Relaxed structures: PbGaF5

In PbGaF5, a fraction x of the Pb atoms was replaced by Ge. Every composition used one cell of 14 atoms with 2 of these sites, and the atoms and the lattice relaxed.

PbGaF5 (C2/c), relaxed in PBEsol (GPAW):
{"group": "C2/c", "cell": {"a": 9.331, "b": 6.822, "c": 7.806, "beta": 114.67}, "sites": [["F", "4e", 0, 0.0607, 0.25], ["F", "8f", 0.0014, 0.2804, 0.9646], ["F", "8f", 0.2214, 0.0024, 0.6108], ["Ga", "4a", 0, 0, 0], ["Pb", "4e", 0, 0.4571, 0.25]]}

PbGaF5 (C2/c), relaxed in r2SCAN (VASP) (doubtful: it relaxed to a cell whose proportions differ from the given one's by over 8%):
{"group": "C2/c", "cell": {"a": 8.556, "b": 6.773, "c": 7.718, "beta": 108.76}, "sites": [["F", "4e", 0, 0.0576, 0.25], ["F", "8f", 0.0456, 0.2737, 0.5554], ["F", "8f", 0.2233, 0.0544, 0.0738], ["Ga", "4a", 0, 0, 0], ["Pb", "4e", 0, 0.4658, 0.25]]}

GeGaF5 (C2/c), relaxed in PBEsol (GPAW):
{"group": "C2/c", "cell": {"a": 7.376, "b": 7.303, "c": 7.204, "beta": 102.74}, "sites": [["F", "4e", 0, 0.0974, 0.25], ["F", "8f", 0.0849, 0.2402, 0.6084], ["F", "8f", 0.2483, 0.4307, 0.9729], ["Ga", "4a", 0, 0, 0], ["Ge", "4e", 0, 0.4373, 0.75]]}

GeGaF5 (C2/c), relaxed in r2SCAN (VASP):
{"group": "C2/c", "cell": {"a": 7.43, "b": 7.154, "c": 7.184, "beta": 103.3}, "sites": [["F", "4e", 0, 0.0915, 0.25], ["F", "8f", 0.08, 0.2459, 0.6073], ["F", "8f", 0.2458, 0.0693, 0.0326], ["Ga", "4a", 0, 0, 0], ["Ge", "4e", 0, 0.4463, 0.75]]}
